Relaxed structures: AlAsO4

In AlAsO4, every As atom was replaced by Sb or Bi. Each began in the structure of AlAsO4, and the atoms and the lattice relaxed within its symmetry.

AlBiO4 (Cmcm), unstable to distortion according to a learned potential, relaxed in HSE06 (VASP):
{"group": "Cmcm", "cell": {"a": 5.356, "b": 9.133, "c": 5.895}, "sites": [["Al", "4a", 0, 0, 0], ["Bi", "4c", 0, 0.333, 0.75], ["O", "8f", 0, 0.2024, 0.0146], ["O", "8g", 0.2367, 0.0051, 0.25]]}

AlBiO4 (Cmcm), unstable to distortion according to a learned potential, relaxed in PBEsol (VASP):
{"group": "Cmcm", "cell": {"a": 5.303, "b": 9.261, "c": 5.85}, "sites": [["Al", "4a", 0, 0, 0], ["Bi", "4c", 0, 0.3316, 0.25], ["O", "8f", 0, 0.201, 0.5227], ["O", "8g", 0.2385, 0.0008, 0.75]]}

AlBiO4 (Cmcm), unstable to distortion according to a learned potential, relaxed in r2SCAN (VASP):
{"group": "Cmcm", "cell": {"a": 5.329, "b": 9.218, "c": 5.854}, "sites": [["Al", "4a", 0, 0, 0], ["Bi", "4c", 0, 0.3326, 0.75], ["O", "8f", 0, 0.201, 0.0199], ["O", "8g", 0.237, 0.0017, 0.25]]}

AlSbO4 (Cmcm), held on the lattice of AlAsO4, relaxed in HSE06 (VASP):
{"group": "Cmcm", "cell": {"a": 5.304, "b": 7.91, "c": 6.037}, "sites": [["Al", "4a", 0, 0, 0], ["O", "8f", 0, 0.227, 0.0137], ["O", "8g", 0.2309, 0.0012, 0.75], ["Sb", "4c", 0, 0.3441, 0.75]]}

AlSbO4 (Cmcm), held on the lattice of AlAsO4, relaxed in PBEsol (VASP):
{"group": "Cmcm", "cell": {"a": 5.318, "b": 7.92, "c": 6.021}, "sites": [["Al", "4a", 0, 0, 0], ["O", "8f", 0, 0.2285, 0.0199], ["O", "8g", 0.2308, 0.0043, 0.75], ["Sb", "4c", 0, 0.3436, 0.75]]}

AlSbO4 (Cmcm), held on the lattice of AlAsO4, relaxed in r2SCAN (VASP):
{"group": "Cmcm", "cell": {"a": 5.308, "b": 7.889, "c": 6.001}, "sites": [["Al", "4a", 0, 0, 0], ["O", "8f", 0, 0.2282, 0.0171], ["O", "8g", 0.2306, 0.0031, 0.75], ["Sb", "4c", 0, 0.3447, 0.75]]}
